Sr3PbCu2O4F4 (Amm2)

Sr3PbCu2O4F4 was derived from Sr2CuO2F2 (I4/mmm) by replacing 25% of the Sr by Pb in an ordered pattern.

The DFT code relaxed the cell in r2SCAN, with the DFT code's soft PAW datasets, plane waves to 500 eV, Gaussian smearing of 0.1 eV. A copy was also relaxed with PBEsol and the machine-learned potential SevenNet-l3i5.

Computing times, on virtual CPUs of a shared Intel Xeon server
Method | k-points | One run
r2SCAN | 6×5×6 | 3.8 min on 2 CPUs
PBEsol | 6×5×6 | 4.8 min on 1 CPU
r2SCAN (second run) | 6×5×6 | 4 min on 1 CPU
HSE06 | 6×5×6 | 3.8 min on 8 CPUs
SevenNet-l3i5 | n/a | 1.8 s on 1 CPU
One run is the wall time to compute the 14-atom cell from scratch, at fixed geometry with those k-points, plus any analysis of its bands, orbitals and charges, which differs between methods.

The density of states is a broadened average over interpolated bands, and can be 20% or more from the value at the Fermi level itself.

The crystal is orthorhombic (Amm2). Its primitive cell in POSCAR format:
Sr3PbCu2O4F4
1.0
3.964 3.964 0
-3.9601 3.9601 0
-1.982 -1.982 6.4951
O F Cu Pb Sr
4 4 2 1 3
Direct
0.2502 0.2504 0.0009
0.7506 0.7496 0.0009
0.7506 0.2504 0.0009
0.2502 0.7496 0.0009
0.4913 0.2442 0.4927
0.0014 0.7558 0.4927
0.0014 0.2442 0.4927
0.4913 0.7558 0.4927
0.0005 0 0.001
0.5004 0.5 0.0008
0.8753 0.5 0.7505
0.363 0 0.726
0.636 0 0.272
0.1377 0.5 0.2754

Method | Formation energy (eV/atom) | Volume per atom (Å³) | Bulk modulus (GPa) | Density of states within 0.4 eV of E_F (states/eV per atom)
r2SCAN | −2.568 | 14.57 | n/a | 0.12
PBEsol | −2.376 | 14.33 | n/a | 0.17
SevenNet-l3i5 | −2.366 | 15.04 | 85 | n/a

It has no band gap in r2SCAN, and the states at the Fermi level are mainly Cu d and O p. It has none in HSE06 either. PBEsol+DMFT in the program w2dynamics has no result, as it moved more charge than its fixed density allows.

At 0 K, SevenNet-l3i5 finds no imaginary vibration in a supercell of 56 atoms. Its r2SCAN energy of mixing from Sr2CuO2F2 and Pb2CuO2F2 in the I4/mmm structure is −5 meV/atom.